Relaxed structures: Nb2VAu2

Films of Nb2VAu2 with (001) faces were cut to different thicknesses. Each has the bulk's composition, and bare surfaces. Indices refer to the conventional cell of the ordered crystal (I4/mmm). The in-plane lattice was held at the bulk's, and all atoms relaxed.

Nb2VAu2 (I4/mmm), relaxed in BLYP (Quantum ESPRESSO):
{"group": "I4/mmm", "cell": {"a": 3.343, "c": 16.032}, "sites": [["Au", "4e", 0, 0, 0.1937], ["Nb", "4e", 0, 0, 0.4089], ["V", "2a", 0, 0, 0]]}

Nb2VAu2 (I4/mmm), relaxed in mBEEF (VASP):
{"group": "I4/mmm", "cell": {"a": 3.295, "c": 15.066}, "sites": [["Au", "4e", 0, 0, 0.1977], ["Nb", "4e", 0, 0, 0.404], ["V", "2a", 0, 0, 0]]}

The (001) surface of Nb2VAu2 (I4/mmm), 7.6 Å film, relaxed in r2SCAN (our DFT code):
5
Lattice="3.3057 0 0 0 3.3057 0 0 0 18.9944" pbc="T T F"
Au 1.653 1.653 6.448
Nb 0 0 8.044
V 1.653 1.653 9.497
Nb 0 0 10.95
Au 1.653 1.653 12.546

The (001) surface of Nb2VAu2 (I4/mmm), 7.6 Å film, relaxed in PBEsol (ABINIT):
5
Lattice="3.2844 0 0 0 3.2844 0 0 0 18.9944" pbc="T T F"
Au 1.642 1.642 6.478
Nb 0 0 8.05
V 1.642 1.642 9.497
Nb 0 0 10.944
Au 1.642 1.642 12.517

The (001) surface of Nb2VAu2 (I4/mmm), 7.6 Å film, relaxed in mBEEF (VASP):
5
Lattice="3.295 0 0 0 3.295 0 0 0 18.9944" pbc="T T F"
Au 1.648 1.648 6.495
Nb 0 0 8.056
V 1.648 1.648 9.497
Nb 0 0 10.938
Au 1.648 1.648 12.499

The (001) surface of Nb2VAu2 (I4/mmm), 7.6 Å film, relaxed in r2SCAN+SOC (our DFT code):
5
Lattice="3.308 0 0 0 3.308 0 0 0 18.9944" pbc="T T F"
Au 1.654 1.654 6.478
Nb 0 0 8.044
V 1.654 1.654 9.497
Nb 0 0 10.95
Au 1.654 1.654 12.517

The (001) surface of Nb2VAu2 (I4/mmm), 15.2 Å film, relaxed in r2SCAN (our DFT code):
10
Lattice="3.3057 0 0 0 3.3057 0 0 0 26.5979" pbc="T T F"
Au 1.653 1.653 6.415
Nb 0 0 8.024
V 1.653 1.653 9.454
Nb 0 0 10.918
Au 1.653 1.653 12.484
Au 0 0 14.114
Nb 1.653 1.653 15.68
V 0 0 17.144
Nb 1.653 1.653 18.574
Au 0 0 20.183

The (001) surface of Nb2VAu2 (I4/mmm), 15.2 Å film, relaxed in PBEsol (ABINIT):
10
Lattice="3.2844 0 0 0 3.2844 0 0 0 26.5979" pbc="T T F"
Au 1.642 1.642 6.475
Nb 0 0 8.059
V 1.642 1.642 9.486
Nb 0 0 10.939
Au 1.642 1.642 12.493
Au 0 0 14.105
Nb 1.642 1.642 15.659
V 0 0 17.112
Nb 1.642 1.642 18.539
Au 0 0 20.122

The (001) surface of Nb2VAu2 (I4/mmm), 15.2 Å film, relaxed in mBEEF (VASP):
10
Lattice="3.295 0 0 0 3.295 0 0 0 26.5979" pbc="T T F"
Au 1.648 1.648 6.538
Nb 0 0 8.111
V 1.648 1.648 9.531
Nb 0 0 10.98
Au 1.648 1.648 12.516
Au 0 0 14.082
Nb 1.648 1.648 15.618
V 0 0 17.067
Nb 1.648 1.648 18.486
Au 0 0 20.06

The (001) surface of Nb2VAu2 (I4/mmm), 15.2 Å film, relaxed in r2SCAN+SOC (our DFT code):
10
Lattice="3.308 0 0 0 3.308 0 0 0 26.5979" pbc="T T F"
Au 1.654 1.654 6.459
Nb 0 0 8.036
V 1.654 1.654 9.473
Nb 0 0 10.939
Au 1.654 1.654 12.492
Au 0 0 14.106
Nb 1.654 1.654 15.659
V 0 0 17.125
Nb 1.654 1.654 18.562
Au 0 0 20.139

The (001) surface of Nb2VAu2 (I4/mmm), 22.8 Å film, relaxed in r2SCAN (our DFT code):
15
Lattice="3.3057 0 0 0 3.3057 0 0 0 34.2014" pbc="T T F"
Au 1.653 1.653 6.381
Nb 0 0 7.991
V 1.653 1.653 9.421
Nb 0 0 10.883
Au 1.653 1.653 12.448
Au 0 0 14.078
Nb 1.653 1.653 15.639
V 0 0 17.101
Nb 1.653 1.653 18.562
Au 0 0 20.124
Au 1.653 1.653 21.753
Nb 0 0 23.318
V 1.653 1.653 24.78
Nb 0 0 26.211
Au 1.653 1.653 27.821

The (001) surface of Nb2VAu2 (I4/mmm), 22.8 Å film, relaxed in PBEsol (ABINIT):
15
Lattice="3.2844 0 0 0 3.2844 0 0 0 34.2014" pbc="T T F"
Au 1.642 1.642 6.476
Nb 0 0 8.059
V 1.642 1.642 9.487
Nb 0 0 10.939
Au 1.642 1.642 12.492
Au 0 0 14.102
Nb 1.642 1.642 15.655
V 0 0 17.101
Nb 1.642 1.642 18.546
Au 0 0 20.099
Au 1.642 1.642 21.709
Nb 0 0 23.263
V 1.642 1.642 24.714
Nb 0 0 26.142
Au 1.642 1.642 27.725

The (001) surface of Nb2VAu2 (I4/mmm), 22.8 Å film, relaxed in BLYP (Quantum ESPRESSO):
15
Lattice="3.3425 0 0 0 3.3425 0 0 0 34.2014" pbc="T T F"
Au 1.671 1.671 5.989
Nb 0 0 7.69
V 1.671 1.671 9.125
Nb 0 0 10.586
Au 1.671 1.671 12.226
Au 0 0 14.009
Nb 1.671 1.671 15.646
V 0 0 17.101
Nb 1.671 1.671 18.556
Au 0 0 20.193
Au 1.671 1.671 21.975
Nb 0 0 23.615
V 1.671 1.671 25.077
Nb 0 0 26.511
Au 1.671 1.671 28.212

The (001) surface of Nb2VAu2 (I4/mmm), 22.8 Å film, relaxed in mBEEF (VASP):
15
Lattice="3.295 0 0 0 3.295 0 0 0 34.2014" pbc="T T F"
Au 1.648 1.648 6.539
Nb 0 0 8.117
V 1.648 1.648 9.534
Nb 0 0 10.991
Au 1.648 1.648 12.532
Au 0 0 14.111
Nb 1.648 1.648 15.649
V 0 0 17.101
Nb 1.648 1.648 18.552
Au 0 0 20.09
Au 1.648 1.648 21.669
Nb 0 0 23.211
V 1.648 1.648 24.668
Nb 0 0 26.084
Au 1.648 1.648 27.662

The (001) surface of Nb2VAu2 (I4/mmm), 22.8 Å film, relaxed in r2SCAN+SOC (our DFT code):
15
Lattice="3.308 0 0 0 3.308 0 0 0 34.2014" pbc="T T F"
Au 1.654 1.654 6.442
Nb 0 0 8.018
V 1.654 1.654 9.456
Nb 0 0 10.922
Au 1.654 1.654 12.472
Au 0 0 14.087
Nb 1.654 1.654 15.636
V 0 0 17.101
Nb 1.654 1.654 18.566
Au 0 0 20.115
Au 1.654 1.654 21.729
Nb 0 0 23.28
V 1.654 1.654 24.745
Nb 0 0 26.183
Au 1.654 1.654 27.76
